Crystal record: IrRuNi2Cu4Al8 (Immm)

This crystal was built from RuNiCu2Al4 (Cmmm; itself made from AlCu by substitution) by replacing 50% of the Ru by Ir in an ordered pattern.

The geometry is from PBE (VASP, 500 eV cutoff) under symmetry constraints. Values from the machine-learned potential SevenNet-0 follow a separate relaxation.

Computing times, on virtual CPUs of a shared server
Method | k-points | One run
PBE (VASP) | 6×6×6 | 3 min on 4 CPUs
rSCAN (VASP) | 6×6×6 | 4.3 min on 12 CPUs
SevenNet-0 | n/a | under 1 s on 1 CPU
One run is the wall time to compute the 16-atom cell from scratch, at fixed geometry with those k-points, plus any analysis of its bands, orbitals and charges, which differs between methods.

The density of states is a broadened average over interpolated bands, and can be 20% or more from the value at the Fermi level itself. The properties listed below are for a state with no moment on Ni.

data_IrRuNi2Cu4Al8
_symmetry_space_group_name_H-M 'Immm'
_symmetry_Int_Tables_number 71
_cell_length_a 5.921
_cell_length_b 8.412
_cell_length_c 8.42
_cell_angle_alpha 90
_cell_angle_beta 90
_cell_angle_gamma 90
loop_
_atom_site_label
_atom_site_fract_x
_atom_site_fract_y
_atom_site_fract_z
Al1 0.2398 0.2513 0
Al2 0.2502 0 0.2516
Ni1 0 0 0
Ni2 0 0.5 0
Cu1 0 0.2476 0.2567
Ir1 0.5 0 0
Ru1 0 0 0.5

Property | Method and value
Formation energy (eV/atom) | PBE gives −0.485, SevenNet-0 gives −0.543
Volume per atom (Å³) | PBE gives 13.10, SevenNet-0 gives 13.10
Density of states within 0.4 eV of E_F (states/eV per atom) | PBE gives 0.37

It has no band gap in PBE.

At 0 K, SevenNet-0 finds it unstable, with imaginary vibration at the zone centre (down to 47i cm⁻¹).